Relaxed structures: Ti3Sb

Films of Ti3Sb with (111) faces were cut to different thicknesses. Each has the bulk's composition, and bare surfaces. The in-plane lattice was held at the bulk's, and all atoms relaxed.

Ti3Sb (Pm-3m), relaxed in r2SCAN (VASP):
{"group": "Pm-3m", "cell": {"a": 4.145}, "sites": [["Sb", "1a", 0, 0, 0], ["Ti", "3c", 0, 0.5, 0.5]]}

The (111) surface of Ti3Sb (Pm-3m), 4.7 Å film, relaxed in r2SCAN (VASP):
8
Lattice="5.8617 0 0 -2.9309 5.0764 0 0 0 15.3665" pbc="T T F"
Sb 2.931 1.692 6.2
Ti 0 1.721 6.647
Ti -1.441 4.216 6.647
Ti 1.441 4.216 6.647
Ti 1.49 0.86 8.719
Ti 4.372 0.86 8.719
Ti 2.931 3.356 8.719
Sb 0 3.384 9.167

The (111) surface of Ti3Sb (Pm-3m), 4.7 Å film, relaxed in PBEsol (GPAW):
8
Lattice="5.7932 0 0 -2.8966 5.0171 0 0 0 15.3665" pbc="T T F"
Sb 2.897 1.672 6.2
Ti 0 1.708 6.667
Ti -1.417 4.163 6.667
Ti 1.417 4.163 6.667
Ti 1.48 0.854 8.7
Ti 4.314 0.854 8.7
Ti 2.897 3.309 8.7
Sb 0 3.345 9.167

The (111) surface of Ti3Sb (Pm-3m), 7.1 Å film, relaxed in r2SCAN (VASP):
12
Lattice="5.8617 0 0 -2.9309 5.0764 0 0 0 17.7329" pbc="T T F"
Sb 2.931 1.692 6.258
Ti 0 1.675 6.605
Ti -1.481 4.239 6.605
Ti 1.481 4.239 6.605
Ti 1.465 0.846 8.866
Ti 4.396 0.846 8.866
Sb 0 3.384 8.866
Ti 2.931 3.384 8.866
Ti 2.931 0.018 11.128
Ti 1.481 2.529 11.128
Ti 4.381 2.529 11.128
Sb 0 0 11.475

The (111) surface of Ti3Sb (Pm-3m), 7.1 Å film, relaxed in PBEsol (GPAW):
12
Lattice="5.7932 0 0 -2.8966 5.0171 0 0 0 17.7329" pbc="T T F"
Sb 2.897 1.672 6.273
Ti 0 1.66 6.632
Ti -1.459 4.187 6.632
Ti 1.459 4.187 6.632
Ti 1.448 0.836 8.866
Ti 4.345 0.836 8.866
Sb 0 3.345 8.866
Ti 2.897 3.345 8.866
Ti 2.897 0.013 11.101
Ti 1.459 2.502 11.101
Ti 4.334 2.502 11.101
Sb 0 0 11.459

The (111) surface of Ti3Sb (Pm-3m), 9.5 Å film, relaxed in r2SCAN (VASP):
16
Lattice="5.8617 0 0 -2.9309 5.0764 0 0 0 20.0994" pbc="T T F"
Sb 2.931 1.692 6.191
Ti 0 1.729 6.612
Ti -1.434 4.212 6.612
Ti 1.434 4.212 6.612
Ti 1.495 0.863 8.769
Ti 4.367 0.863 8.769
Ti 2.931 3.35 8.769
Sb 0 3.384 8.964
Sb 0 0 11.135
Ti 2.931 0.034 11.331
Ti 1.495 2.521 11.331
Ti 4.367 2.521 11.331
Ti 0 1.656 13.487
Ti -1.497 4.249 13.487
Ti 1.497 4.249 13.487
Sb 2.931 1.692 13.909

The (111) surface of Ti3Sb (Pm-3m), 9.5 Å film, relaxed in PBEsol (GPAW):
16
Lattice="5.7932 0 0 -2.8966 5.0171 0 0 0 20.0994" pbc="T T F"
Sb 2.897 1.672 6.214
Ti 0 1.721 6.657
Ti -1.406 4.157 6.657
Ti 1.407 4.157 6.657
Ti 1.481 0.855 8.776
Ti 4.312 0.855 8.776
Ti 2.897 3.307 8.776
Sb 0 3.345 8.993
Sb 0 0 11.106
Ti 2.897 0.038 11.323
Ti 1.481 2.49 11.323
Ti 4.312 2.49 11.323
Ti 0 1.624 13.443
Ti -1.49 4.205 13.443
Ti 1.49 4.205 13.443
Sb 2.897 1.672 13.885
